Relaxed structures: Cd5HgS3Te3

Biaxial strain was applied to Cd5HgS3Te3 in the (001) plane. Positive strain is tensile. Indices refer to the conventional cell of the ordered crystal (Cm). The atoms and the rest of the lattice relaxed, so that the only stress is the imposed one.

Cd5HgS3Te3 (Cm), relaxed in PBEsol (VASP):
{"group": "Cm", "cell": {"a": 16.144, "b": 4.372, "c": 10.363, "beta": 105.74}, "sites": [["Cd", "2a", 0.1164, 0, 0.2378], ["Cd", "2a", 0.2318, 0.5, 0.9307], ["Cd", "2a", 0.277, 0.5, 0.5545], ["Cd", "2a", 0.3891, 0, 0.309], ["Cd", "2a", 0.4313, 0, 0.8798], ["Hg", "2a", 0.0576, 0, 0.5874], ["S", "2a", 0.1886, 0, 0.4888], ["S", "2a", 0.3469, 0.5, 0.8074], ["S", "2a", 0.3992, 0.5, 0.4389], ["Te", "2a", 0.0092, 0.5, 0.159], ["Te", "2a", 0.0667, 0.5, 0.7551], ["Te", "2a", 0.2404, 0, 0.0976]]}

Cd5HgS3Te3 (Cm), -1.6% biaxial strain in the (001) plane, relaxed in HSE06 (VASP):
{"group": "Cm", "cell": {"a": 16.038, "b": 4.343, "c": 10.641, "beta": 105.34}, "sites": [["Cd", "2a", 0.117, 0, 0.2395], ["Cd", "2a", 0.2314, 0.5, 0.9322], ["Cd", "2a", 0.2776, 0.5, 0.5568], ["Cd", "2a", 0.3895, 0, 0.3079], ["Cd", "2a", 0.432, 0, 0.8807], ["Hg", "2a", 0.0574, 0, 0.5889], ["S", "2a", 0.1872, 0, 0.4861], ["S", "2a", 0.3454, 0.5, 0.8054], ["S", "2a", 0.4, 0.5, 0.4393], ["Te", "2a", 0.0081, 0.5, 0.1554], ["Te", "2a", 0.0674, 0.5, 0.7551], ["Te", "2a", 0.241, 0, 0.0988]]}

Cd5HgS3Te3 (Cm), -1.6% biaxial strain in the (001) plane, relaxed in PBEsol (VASP):
{"group": "Cm", "cell": {"a": 15.886, "b": 4.302, "c": 10.543, "beta": 105.47}, "sites": [["Cd", "2a", 0.1172, 0, 0.2395], ["Cd", "2a", 0.2317, 0.5, 0.9314], ["Cd", "2a", 0.2778, 0.5, 0.557], ["Cd", "2a", 0.3889, 0, 0.3085], ["Cd", "2a", 0.432, 0, 0.8815], ["Hg", "2a", 0.0578, 0, 0.5874], ["S", "2a", 0.1879, 0, 0.486], ["S", "2a", 0.3458, 0.5, 0.8053], ["S", "2a", 0.3995, 0.5, 0.4394], ["Te", "2a", 0.0076, 0.5, 0.156], ["Te", "2a", 0.0671, 0.5, 0.7557], ["Te", "2a", 0.2408, 0, 0.0983]]}

Cd5HgS3Te3 (Cm), -1.6% biaxial strain in the (001) plane, relaxed in r2SCAN (VASP):
{"group": "Cm", "cell": {"a": 16.046, "b": 4.346, "c": 10.626, "beta": 105.48}, "sites": [["Cd", "2a", 0.1174, 0, 0.24], ["Cd", "2a", 0.2311, 0.5, 0.931], ["Cd", "2a", 0.2782, 0.5, 0.5574], ["Cd", "2a", 0.3888, 0, 0.3081], ["Cd", "2a", 0.432, 0, 0.8818], ["Hg", "2a", 0.0579, 0, 0.5872], ["S", "2a", 0.1885, 0, 0.4866], ["S", "2a", 0.3457, 0.5, 0.806], ["S", "2a", 0.3992, 0.5, 0.4387], ["Te", "2a", 0.0082, 0.5, 0.1568], ["Te", "2a", 0.0665, 0.5, 0.7546], ["Te", "2a", 0.2405, 0, 0.0979]]}

Cd5HgS3Te3 (Cm), -0.8% biaxial strain in the (001) plane, relaxed in HSE06 (VASP):
{"group": "Cm", "cell": {"a": 16.168, "b": 4.378, "c": 10.556, "beta": 105.47}, "sites": [["Cd", "2a", 0.1166, 0, 0.2387], ["Cd", "2a", 0.2315, 0.5, 0.9318], ["Cd", "2a", 0.2773, 0.5, 0.5557], ["Cd", "2a", 0.3894, 0, 0.3081], ["Cd", "2a", 0.4317, 0, 0.8799], ["Hg", "2a", 0.0573, 0, 0.5889], ["S", "2a", 0.1876, 0, 0.4874], ["S", "2a", 0.346, 0.5, 0.8064], ["S", "2a", 0.3998, 0.5, 0.439], ["Te", "2a", 0.0088, 0.5, 0.1567], ["Te", "2a", 0.0672, 0.5, 0.7549], ["Te", "2a", 0.2408, 0, 0.0985]]}

Cd5HgS3Te3 (Cm), -0.8% biaxial strain in the (001) plane, relaxed in PBEsol (VASP):
{"group": "Cm", "cell": {"a": 16.015, "b": 4.337, "c": 10.453, "beta": 105.6}, "sites": [["Cd", "2a", 0.1168, 0, 0.2387], ["Cd", "2a", 0.2318, 0.5, 0.9311], ["Cd", "2a", 0.2773, 0.5, 0.5558], ["Cd", "2a", 0.389, 0, 0.3087], ["Cd", "2a", 0.4317, 0, 0.8806], ["Hg", "2a", 0.0576, 0, 0.5874], ["S", "2a", 0.1882, 0, 0.4874], ["S", "2a", 0.3464, 0.5, 0.8064], ["S", "2a", 0.3993, 0.5, 0.4391], ["Te", "2a", 0.0084, 0.5, 0.1574], ["Te", "2a", 0.0669, 0.5, 0.7554], ["Te", "2a", 0.2406, 0, 0.098]]}

Cd5HgS3Te3 (Cm), -0.8% biaxial strain in the (001) plane, relaxed in r2SCAN (VASP):
{"group": "Cm", "cell": {"a": 16.177, "b": 4.381, "c": 10.535, "beta": 105.6}, "sites": [["Cd", "2a", 0.117, 0, 0.239], ["Cd", "2a", 0.2312, 0.5, 0.9308], ["Cd", "2a", 0.2777, 0.5, 0.556], ["Cd", "2a", 0.3889, 0, 0.3085], ["Cd", "2a", 0.4315, 0, 0.8808], ["Hg", "2a", 0.0578, 0, 0.5873], ["S", "2a", 0.1889, 0, 0.4879], ["S", "2a", 0.3463, 0.5, 0.8069], ["S", "2a", 0.399, 0.5, 0.4385], ["Te", "2a", 0.0089, 0.5, 0.1581], ["Te", "2a", 0.0664, 0.5, 0.7544], ["Te", "2a", 0.2404, 0, 0.0977]]}

Cd5HgS3Te3 (Cm), +0.8% biaxial strain in the (001) plane, relaxed in HSE06 (VASP):
{"group": "Cm", "cell": {"a": 16.429, "b": 4.449, "c": 10.384, "beta": 105.77}, "sites": [["Cd", "2a", 0.116, 0, 0.2375], ["Cd", "2a", 0.2316, 0.5, 0.9311], ["Cd", "2a", 0.2769, 0.5, 0.5535], ["Cd", "2a", 0.3893, 0, 0.3081], ["Cd", "2a", 0.431, 0, 0.8785], ["Hg", "2a", 0.0571, 0, 0.589], ["S", "2a", 0.1885, 0, 0.4902], ["S", "2a", 0.3471, 0.5, 0.8086], ["S", "2a", 0.3993, 0.5, 0.4382], ["Te", "2a", 0.0103, 0.5, 0.1597], ["Te", "2a", 0.0667, 0.5, 0.754], ["Te", "2a", 0.2401, 0, 0.0976]]}

Cd5HgS3Te3 (Cm), +0.8% biaxial strain in the (001) plane, relaxed in PBEsol (VASP):
{"group": "Cm", "cell": {"a": 16.273, "b": 4.407, "c": 10.272, "beta": 105.89}, "sites": [["Cd", "2a", 0.1161, 0, 0.2371], ["Cd", "2a", 0.2317, 0.5, 0.9303], ["Cd", "2a", 0.2767, 0.5, 0.5533], ["Cd", "2a", 0.389, 0, 0.3091], ["Cd", "2a", 0.4309, 0, 0.879], ["Hg", "2a", 0.0575, 0, 0.5874], ["S", "2a", 0.1891, 0, 0.4903], ["S", "2a", 0.3474, 0.5, 0.8086], ["S", "2a", 0.399, 0.5, 0.4384], ["Te", "2a", 0.0099, 0.5, 0.1606], ["Te", "2a", 0.0664, 0.5, 0.7547], ["Te", "2a", 0.24, 0, 0.0972]]}

Cd5HgS3Te3 (Cm), +0.8% biaxial strain in the (001) plane, relaxed in r2SCAN (VASP):
{"group": "Cm", "cell": {"a": 16.438, "b": 4.452, "c": 10.353, "beta": 105.89}, "sites": [["Cd", "2a", 0.1163, 0, 0.2377], ["Cd", "2a", 0.2313, 0.5, 0.9298], ["Cd", "2a", 0.2771, 0.5, 0.5537], ["Cd", "2a", 0.3888, 0, 0.3088], ["Cd", "2a", 0.4309, 0, 0.8793], ["Hg", "2a", 0.0575, 0, 0.5872], ["S", "2a", 0.1899, 0, 0.4909], ["S", "2a", 0.3475, 0.5, 0.8092], ["S", "2a", 0.3985, 0.5, 0.4377], ["Te", "2a", 0.0104, 0.5, 0.1614], ["Te", "2a", 0.066, 0.5, 0.7535], ["Te", "2a", 0.2398, 0, 0.0967]]}

Cd5HgS3Te3 (Cm), +1.6% biaxial strain in the (001) plane, relaxed in HSE06 (VASP):
{"group": "Cm", "cell": {"a": 16.56, "b": 4.484, "c": 10.298, "beta": 105.93}, "sites": [["Cd", "2a", 0.1157, 0, 0.237], ["Cd", "2a", 0.2317, 0.5, 0.9306], ["Cd", "2a", 0.2767, 0.5, 0.5525], ["Cd", "2a", 0.3892, 0, 0.3081], ["Cd", "2a", 0.4308, 0, 0.878], ["Hg", "2a", 0.0571, 0, 0.589], ["S", "2a", 0.189, 0, 0.4917], ["S", "2a", 0.3476, 0.5, 0.8098], ["S", "2a", 0.3991, 0.5, 0.4376], ["Te", "2a", 0.011, 0.5, 0.1613], ["Te", "2a", 0.0665, 0.5, 0.7535], ["Te", "2a", 0.2397, 0, 0.097]]}

Cd5HgS3Te3 (Cm), +1.6% biaxial strain in the (001) plane, relaxed in PBEsol (VASP):
{"group": "Cm", "cell": {"a": 16.402, "b": 4.442, "c": 10.182, "beta": 106.04}, "sites": [["Cd", "2a", 0.1158, 0, 0.2367], ["Cd", "2a", 0.2317, 0.5, 0.9297], ["Cd", "2a", 0.2766, 0.5, 0.5523], ["Cd", "2a", 0.3889, 0, 0.3089], ["Cd", "2a", 0.4306, 0, 0.8784], ["Hg", "2a", 0.0574, 0, 0.5873], ["S", "2a", 0.1897, 0, 0.492], ["S", "2a", 0.348, 0.5, 0.8099], ["S", "2a", 0.3987, 0.5, 0.4378], ["Te", "2a", 0.0108, 0.5, 0.1624], ["Te", "2a", 0.0661, 0.5, 0.7541], ["Te", "2a", 0.2396, 0, 0.0965]]}

Cd5HgS3Te3 (Cm), +1.6% biaxial strain in the (001) plane, relaxed in r2SCAN (VASP):
{"group": "Cm", "cell": {"a": 16.568, "b": 4.487, "c": 10.262, "beta": 106.05}, "sites": [["Cd", "2a", 0.1161, 0, 0.2372], ["Cd", "2a", 0.2313, 0.5, 0.9292], ["Cd", "2a", 0.2769, 0.5, 0.5526], ["Cd", "2a", 0.3887, 0, 0.3087], ["Cd", "2a", 0.4305, 0, 0.8788], ["Hg", "2a", 0.0574, 0, 0.5872], ["S", "2a", 0.1904, 0, 0.4926], ["S", "2a", 0.3481, 0.5, 0.8105], ["S", "2a", 0.3982, 0.5, 0.437], ["Te", "2a", 0.0113, 0.5, 0.1632], ["Te", "2a", 0.0657, 0.5, 0.7529], ["Te", "2a", 0.2394, 0, 0.0961]]}

Cd5HgS3Te3 (Cm), +1.6% biaxial strain in the (001) plane, other dimensions held, relaxed in HSE06 (VASP):
{"group": "Cm", "cell": {"a": 16.559, "b": 4.484, "c": 10.484, "beta": 105.85}, "sites": [["Cd", "2a", 0.1161, 0, 0.2383], ["Cd", "2a", 0.2317, 0.5, 0.9315], ["Cd", "2a", 0.2773, 0.5, 0.5537], ["Cd", "2a", 0.3892, 0, 0.3071], ["Cd", "2a", 0.4313, 0, 0.8786], ["Hg", "2a", 0.0569, 0, 0.5897], ["S", "2a", 0.1883, 0, 0.4902], ["S", "2a", 0.3468, 0.5, 0.8088], ["S", "2a", 0.3992, 0.5, 0.4375], ["Te", "2a", 0.0105, 0.5, 0.1597], ["Te", "2a", 0.0668, 0.5, 0.7536], ["Te", "2a", 0.2398, 0, 0.0974]]}

Cd5HgS3Te3 (Cm), +1.6% biaxial strain in the (001) plane, other dimensions held, relaxed in PBEsol (VASP):
{"group": "Cm", "cell": {"a": 16.402, "b": 4.442, "c": 10.375, "beta": 105.98}, "sites": [["Cd", "2a", 0.1162, 0, 0.2377], ["Cd", "2a", 0.2319, 0.5, 0.9309], ["Cd", "2a", 0.2772, 0.5, 0.5534], ["Cd", "2a", 0.3891, 0, 0.3081], ["Cd", "2a", 0.4311, 0, 0.8789], ["Hg", "2a", 0.0573, 0, 0.5883], ["S", "2a", 0.1888, 0, 0.4902], ["S", "2a", 0.3471, 0.5, 0.8087], ["S", "2a", 0.3989, 0.5, 0.4377], ["Te", "2a", 0.0101, 0.5, 0.1604], ["Te", "2a", 0.0666, 0.5, 0.7544], ["Te", "2a", 0.2398, 0, 0.0972]]}

Cd5HgS3Te3 (Cm), +1.6% biaxial strain in the (001) plane, other dimensions held, relaxed in r2SCAN (VASP):
{"group": "Cm", "cell": {"a": 16.568, "b": 4.487, "c": 10.457, "beta": 105.99}, "sites": [["Cd", "2a", 0.1163, 0, 0.2381], ["Cd", "2a", 0.2316, 0.5, 0.9306], ["Cd", "2a", 0.2774, 0.5, 0.5536], ["Cd", "2a", 0.3889, 0, 0.308], ["Cd", "2a", 0.4309, 0, 0.8791], ["Hg", "2a", 0.0574, 0, 0.5884], ["S", "2a", 0.1895, 0, 0.4906], ["S", "2a", 0.347, 0.5, 0.8091], ["S", "2a", 0.3985, 0.5, 0.4371], ["Te", "2a", 0.0105, 0.5, 0.1611], ["Te", "2a", 0.0662, 0.5, 0.7534], ["Te", "2a", 0.2396, 0, 0.0969]]}
